Relaxed structures: Mn2FeNi

Films of Mn2FeNi with (110) faces were cut to different thicknesses. Each has the bulk's composition, and bare surfaces. The in-plane lattice was held at the bulk's, and all atoms relaxed.

The (110) surface of Mn2FeNi (P4mm), 3.5 Å film, spin-polarized, relaxed in PBEsol (Quantum ESPRESSO):
8
Lattice="7.0057 0 0 0 3.4666 0 0 0 14.7315" pbc="T T F"
Mn 3.649 1.733 6.34
Mn 1.712 0 6.452
Ni 5.257 0 6.516
Fe 6.896 1.733 6.497
Fe 6.896 0 8.235
Ni 5.257 1.733 8.215
Mn 1.712 1.733 8.279
Mn 3.649 0 8.392
